Relaxed structures: Pd2Al

Films of Pd2Al with (010) faces were cut to different thicknesses. Each has the bulk's composition, and bare surfaces. The in-plane lattice was held at the bulk's, and all atoms relaxed.

Pd2Al (Pnma), relaxed in PBE (Quantum ESPRESSO):
{"group": "Pnma", "cell": {"a": 5.477, "b": 4.104, "c": 7.877}, "sites": [["Al", "4c", 0.1969, 0.25, 0.1055], ["Pd", "4c", 0.0416, 0.25, 0.7886], ["Pd", "4c", 0.1659, 0.25, 0.4336]]}

The (010) surface of Pd2Al (Pnma), 4.1 Å film, relaxed in PBE (Quantum ESPRESSO):
12
Lattice="7.8765 0 0 0 5.4766 0 0 0 15.0506" pbc="T T F"
Pd 7.032 1.524 6.189
Pd 4.782 4.262 6.189
Al 4.368 1.319 6.717
Pd 2.117 2.714 6.706
Al 7.447 4.057 6.717
Pd 1.821 5.452 6.706
Pd 6.055 0.025 8.344
Al 0.429 1.419 8.333
Pd 5.76 2.763 8.344
Al 3.509 4.158 8.333
Pd 3.094 1.214 8.861
Pd 0.844 3.953 8.861

The (010) surface of Pd2Al (Pnma), 6.2 Å film, relaxed in PBE (Quantum ESPRESSO):
18
Lattice="7.8765 0 0 0 5.4766 0 0 0 17.1012" pbc="T T F"
Al 4.693 1.7 6.53
Pd 7.271 1.8 6.512
Al 7.122 4.439 6.53
Pd 4.544 4.538 6.512
Pd 2.299 2.538 6.554
Pd 1.639 5.276 6.554
Pd 6.175 0.204 8.551
Pd 3.419 0.853 8.551
Al 0.832 1.083 8.551
Pd 5.64 2.942 8.551
Pd 0.519 3.591 8.551
Al 3.106 3.821 8.551
Pd 2.299 2.538 10.547
Pd 1.639 5.276 10.547
Al 4.693 1.7 10.571
Pd 7.271 1.8 10.589
Al 7.122 4.439 10.571
Pd 4.544 4.538 10.589

The (010) surface of Pd2Al (Pnma), 8.2 Å film, relaxed in PBE (Quantum ESPRESSO):
24
Lattice="7.8765 0 0 0 5.4766 0 0 0 19.1518" pbc="T T F"
Al 4.674 1.774 6.548
Pd 7.243 1.864 6.51
Pd 2.259 2.575 6.532
Al 7.141 4.512 6.548
Pd 4.571 4.602 6.51
Pd 1.679 5.313 6.532
Al 0.828 1.101 8.495
Al 3.11 3.839 8.495
Pd 6.204 0.231 8.593
Pd 3.429 0.913 8.562
Pd 5.611 2.969 8.593
Pd 0.51 3.652 8.562
Pd 7.367 1.825 10.59
Pd 2.266 2.507 10.559
Pd 4.448 4.563 10.59
Pd 1.672 5.245 10.559
Al 4.767 1.638 10.657
Al 7.048 4.376 10.657
Pd 6.198 0.164 12.62
Pd 3.305 0.874 12.642
Al 0.736 0.964 12.604
Pd 5.617 2.902 12.62
Pd 0.633 3.613 12.642
Al 3.202 3.703 12.604
